Relaxed structures: WMoS4

A uniaxial stress strained WMoS4 along [1-100]. Positive strain is tensile. The atoms and the rest of the lattice relaxed, so that the only stress is the imposed one.

WMoS4 (R3m), -1.5% uniaxial strain along [1-100], relaxed in PBE+D3(BJ) (VASP):
{"group": "Cm", "cell": {"a": 5.382, "b": 3.166, "c": 12.183, "beta": 98.19}, "sites": [["Mo", "2a", 0.4994, 0, 0.5005], ["S", "2a", 0.2915, 0, 0.8691], ["S", "2a", 0.292, 0.5, 0.3704], ["S", "2a", 0.3759, 0.5, 0.6305], ["S", "2a", 0.376, 0, 0.1312], ["W", "2a", 0.4992, 0.5, 0.0002]]}

WMoS4 (R3m), +1.5% uniaxial strain along [1-100], relaxed in PBE+D3(BJ) (VASP):
{"group": "Cm", "cell": {"a": 5.546, "b": 3.144, "c": 12.135, "beta": 98.97}, "sites": [["Mo", "2a", 0.0008, 0.5, 0.5005], ["S", "2a", 0.2885, 0, 0.8695], ["S", "2a", 0.2888, 0.5, 0.3707], ["S", "2a", 0.3773, 0.5, 0.6302], ["S", "2a", 0.3777, 0, 0.1309], ["W", "2a", 0.0008, 0, 0.0002]]}

WMoS4 (R3m), +3% uniaxial strain along [1-100], relaxed in PBE+D3(BJ) (VASP):
{"group": "Cm", "cell": {"a": 5.628, "b": 3.135, "c": 12.108, "beta": 99.35}, "sites": [["Mo", "2a", 0.4986, 0, 0.4995], ["S", "2a", 0.1216, 0.5, 0.8692], ["S", "2a", 0.1219, 0, 0.3699], ["S", "2a", 0.2125, 0, 0.6293], ["S", "2a", 0.2128, 0.5, 0.1304], ["W", "2a", 0.4985, 0.5, 0.9997]]}

WMoS4 (R3m), +3% uniaxial strain along [1-100], other dimensions held, relaxed in PBE+D3(BJ) (VASP):
{"group": "Cm", "cell": {"a": 5.628, "b": 3.154, "c": 12.18, "beta": 98.86}, "sites": [["Mo", "2a", 0.4988, 0, 0.4995], ["S", "2a", 0.1239, 0.5, 0.8703], ["S", "2a", 0.1241, 0, 0.371], ["S", "2a", 0.21, 0, 0.6282], ["S", "2a", 0.2104, 0.5, 0.1293], ["W", "2a", 0.4988, 0.5, 0.9998]]}
